Crystal record: Ti2WRuN4 (P-6m2)

Ti2WRuN4 was derived from Ti2MoRuN4 (P-6m2; itself made from MoN by substitution) by replacing Mo by W.

Method
We optimised the atoms and lattice with plane-wave r2SCAN in our DFT code, keeping the symmetry. For comparison we relaxed it with the hybrid HSE06 (our DFT code) and PBEsol (our DFT code).

Computing times, on virtual CPUs of a shared AMD EPYC server
Method | k-points | One run
r2SCAN (our DFT code) | 14×14×3 | 37 s on 1 CPU
r2SCAN (VASP) | 14×14×3 | not given
PBEsol (our DFT code) | 14×14×3 | 23 s on 1 CPU
LAK (VASP) | 14×14×3 | not given
r2SCAN-L (VASP) | 14×14×3 | not given
HISS (our DFT code) | 11×11×3 | 29 s on 4 CPUs
HSE06 (our DFT code) | 11×11×3 | 28 s on 4 CPUs
RPA@r2SCAN (VASP) | n/a | not given
One run is the wall time to compute the 8-atom cell from scratch, at fixed geometry with those k-points, plus any analysis of its bands, orbitals and charges, which differs between methods. The RPA's time for a cell covers about twenty starts of its program, on the primitive cell and several k-meshes, which count as one run.

A machine-learned potential finds that this structure, once disturbed, distorts and gains at least 110 meV per atom. HSE06 tends to make a metal's bands too wide and its moments too large, so a GGA is often nearer to measurement. The density of states is a broadened average over interpolated bands, and can be 20% or more from the value at the Fermi level itself.

Structure
data_Ti2WRuN4
_symmetry_space_group_name_H-M 'P-6m2'
_symmetry_Int_Tables_number 187
_cell_length_a 2.885
_cell_length_b 2.885
_cell_length_c 11.036
_cell_angle_alpha 90
_cell_angle_beta 90
_cell_angle_gamma 120
loop_
_atom_site_label
_atom_site_fract_x
_atom_site_fract_y
_atom_site_fract_z
N1 0.3333 0.6667 0.1201
N2 0.6667 0.3333 0.3585
Ti1 0 0 0.2574
W1 0 0 0
Ru1 0 0 0.5

Properties
Method | Formation energy (eV/atom) | Volume per atom (Å³) | Density of states at E_F (states/eV per atom) | Highest phonon at Γ (cm⁻¹)
r2SCAN | −0.800 | 9.94 | 0.53 | n/a
HSE06 | −0.650 | 9.77 | 0.37 | n/a
PBEsol | −0.841 | 9.71 | 0.51 | 652

It has no band gap in r2SCAN, and the states at the Fermi level are mainly Ru d and Ti d. It has none in HISS or HSE06 either.

Stability
At 0 K, PBEsol finds it unstable, with imaginary vibration at the zone centre (down to 47i cm⁻¹). The RPA's numerical error is about 5 meV per atom in a crystal with a clear gap and 15 in one without, or at times three times that, so it doesn't resolve smaller differences. In RPA@r2SCAN (VASP), at the r2SCAN geometry, this crystal's formation energy from the elements is −0.661 eV/atom.